Relaxed structures: Ti6Ta2Mo

Films of Ti6Ta2Mo with (11-20) faces were cut to different thicknesses. Each has the bulk's composition, and bare surfaces. Indices refer to the conventional cell of the ordered crystal (P-3). The in-plane lattice was held at the bulk's, and all atoms relaxed.

The (11-20) surface of Ti6Ta2Mo (P-3), 3.9 Å film, relaxed in r2SCAN:
9
Lattice="2.8273 0 0 0 13.7456 0 0 0 15.7861" pbc="T T F"
Ti 0.847 8.66 6.518
Ti 0.705 0.807 6.974
Ta 0.718 11.532 7.021
Ti 0.659 4.183 7.182
Mo 0 6.873 7.893
Ti 2.168 9.563 8.605
Ta 2.11 2.214 8.765
Ti 2.122 12.939 8.812
Ti 1.98 5.086 9.268

The (11-20) surface of Ti6Ta2Mo (P-3), 3.9 Å film, relaxed in PBEsol:
9
Lattice="2.8092 0 0 0 13.5801 0 0 0 15.7861" pbc="T T F"
Ti 0.85 8.578 6.522
Ti 0.708 0.813 6.97
Ta 0.698 11.419 7.01
Ti 0.65 4.141 7.189
Mo 0 6.79 7.893
Ti 2.159 9.439 8.597
Ta 2.111 2.161 8.776
Ti 2.101 12.767 8.816
Ti 1.959 5.002 9.264

The (11-20) surface of Ti6Ta2Mo (P-3), 7.8 Å film, relaxed in r2SCAN:
18
Lattice="2.8273 0 0 0 13.7456 0 0 0 19.7063" pbc="T T F"
Ti 0.73 0 6.624
Ti 0.836 4.786 6.846
Ti 0.833 8.949 6.849
Ta 2.561 2.399 7.738
Ta 2.566 11.345 7.74
Mo 2.802 6.871 8.106
Ti 1.942 -0.001 8.953
Ti 2.002 4.653 9.292
Ti 2 9.093 9.293
Ti 0.825 2.22 10.414
Ti 0.827 11.525 10.413
Ti 0.886 6.874 10.753
Mo 0.026 0.002 11.6
Ta 0.267 4.474 11.968
Ta 0.262 9.273 11.966
Ti 1.992 2.087 12.86
Ti 1.995 11.67 12.857
Ti 2.098 6.873 13.082

The (11-20) surface of Ti6Ta2Mo (P-3), 7.8 Å film, relaxed in PBEsol:
18
Lattice="2.8092 0 0 0 13.5801 0 0 0 19.7063" pbc="T T F"
Ti 0.755 0 6.689
Ti 0.814 4.741 6.857
Ti 0.813 8.837 6.857
Ta 2.613 2.352 7.783
Ta 2.613 11.228 7.783
Mo 2.768 6.79 8.104
Ti 1.933 0 9.018
Ti 1.971 4.583 9.268
Ti 1.971 8.997 9.268
Ti 0.838 2.207 10.439
Ti 0.838 11.373 10.438
Ti 0.876 6.79 10.688
Mo 0.041 0 11.602
Ta 0.197 4.438 11.923
Ta 0.196 9.142 11.923
Ti 1.995 2.049 12.85
Ti 1.997 11.533 12.849
Ti 2.054 6.79 13.017

The (11-20) surface of Ti6Ta2Mo (P-3), 11.8 Å film, relaxed in r2SCAN:
27
Lattice="2.8273 0 0 0 13.7456 0 0 0 23.6265" pbc="T T F"
Ti 0.991 0.073 6.713
Ti 0.782 9.097 6.714
Ti 0.778 4.752 6.751
Ta 2.61 2.303 7.801
Ta 2.631 11.507 7.804
Mo 2.755 6.87 7.94
Ti 1.989 9.115 9.052
Ti 1.988 4.635 9.152
Ti 1.993 0.01 9.27
Ti 0.752 2.189 10.514
Ti 0.759 6.927 10.477
Ti 0.794 11.493 10.503
Mo 0 0 11.813
Ta 0.589 4.564 11.836
Ta 2.238 9.182 11.79
Ti 2.033 2.253 13.124
Ti 2.069 6.818 13.15
Ti 2.076 11.556 13.113
Ti 0.834 13.735 14.357
Ti 0.839 9.11 14.475
Ti 0.839 4.63 14.574
Mo 0.072 6.876 15.687
Ta 0.197 2.238 15.823
Ta 0.217 11.442 15.825
Ti 2.046 4.648 16.912
Ti 2.05 8.993 16.876
Ti 1.837 13.672 16.913

The (11-20) surface of Ti6Ta2Mo (P-3), 11.8 Å film, relaxed in PBEsol:
27
Lattice="2.8092 0 0 0 13.5801 0 0 0 23.6265" pbc="T T F"
Ti 0.938 0.059 6.767
Ti 0.767 4.686 6.794
Ti 0.755 8.949 6.768
Ta 2.614 2.285 7.847
Ta 2.647 11.352 7.87
Mo 2.73 6.769 7.992
Ti 1.942 9.005 9.081
Ti 1.95 4.568 9.186
Ti 1.967 0.01 9.268
Ti 0.75 2.159 10.529
Ti 0.761 6.84 10.49
Ti 0.809 11.353 10.519
Mo 0 0 11.813
Ta 0.527 4.501 11.833
Ta 2.282 9.079 11.793
Ti 2 2.227 13.108
Ti 2.049 6.74 13.136
Ti 2.059 11.421 13.098
Ti 0.859 9.012 14.441
Ti 0.843 13.57 14.358
Ti 0.867 4.575 14.545
Mo 0.079 6.811 15.635
Ta 0.163 2.228 15.756
Ta 0.196 11.295 15.78
Ti 2.042 8.895 16.833
Ti 2.054 4.631 16.859
Ti 1.871 13.521 16.859

The (11-20) surface of Ti6Ta2Mo (P-3), 15.7 Å film, relaxed in r2SCAN:
36
Lattice="2.8273 0 0 0 13.7456 0 0 0 27.5467" pbc="T T F"
Ti 0.947 0.049 6.689
Ti 0.775 4.767 6.732
Ti 0.766 9.063 6.71
Ta 2.618 2.327 7.784
Ta 2.623 11.484 7.792
Mo 2.745 6.886 7.94
Ti 1.989 4.668 9.137
Ti 1.97 9.121 9.063
Ti 1.995 0.02 9.203
Ti 0.776 2.224 10.439
Ti 0.743 6.947 10.503
Ti 0.79 11.508 10.472
Mo 0.006 0.005 11.774
Ta 0.602 4.583 11.82
Ta 2.199 9.167 11.813
Ti 2.081 2.256 12.989
Ti 2.076 11.566 13.059
Ti 2.047 6.82 13.252
Ti 0.781 0.053 14.294
Ti 0.752 9.053 14.488
Ti 0.747 4.617 14.558
Ta 2.225 2.29 15.726
Ta 0.628 11.452 15.734
Mo 2.821 6.868 15.773
Ti 2.084 13.672 17.043
Ti 2.051 4.649 17.108
Ti 2.038 9.11 17.075
Ti 0.832 6.853 18.343
Ti 0.838 2.205 18.41
Ti 0.858 11.498 18.483
Mo 0.083 13.732 19.606
Ta 0.209 4.546 19.763
Ta 0.204 9.134 19.754
Ti 2.052 2.106 20.815
Ti 2.061 11.556 20.836
Ti 1.88 6.824 20.858

The (11-20) surface of Ti6Ta2Mo (P-3), 15.7 Å film, relaxed in PBEsol:
36
Lattice="2.8092 0 0 0 13.5801 0 0 0 27.5467" pbc="T T F"
Ti 0.873 0.042 6.766
Ti 0.773 4.721 6.801
Ti 0.758 8.922 6.779
Ta 2.646 2.32 7.867
Ta 2.647 11.33 7.875
Mo 2.731 6.796 8.013
Ti 1.939 9.019 9.113
Ti 1.977 0.024 9.217
Ti 1.963 4.609 9.196
Ti 0.796 2.2 10.483
Ti 0.769 6.867 10.54
Ti 0.81 11.368 10.51
Mo 0.022 0.002 11.786
Ta 0.535 4.535 11.841
Ta 2.259 9.061 11.835
Ti 2.067 2.226 12.997
Ti 2.056 11.426 13.07
Ti 2.009 6.737 13.256
Ti 0.8 0.053 14.29
Ti 0.742 4.564 14.55
Ti 0.753 8.944 14.477
Ta 2.274 2.255 15.706
Ta 0.55 11.309 15.712
Mo 2.788 6.788 15.761
Ti 1.999 9.002 17.036
Ti 2.04 13.503 17.006
Ti 2.013 4.59 17.064
Ti 0.832 6.766 18.33
Ti 0.847 2.181 18.351
Ti 0.87 11.351 18.433
Mo 0.078 13.574 19.534
Ta 0.163 4.47 19.68
Ta 0.162 9.041 19.671
Ti 2.036 2.069 20.746
Ti 1.936 6.748 20.781
Ti 2.051 11.448 20.768
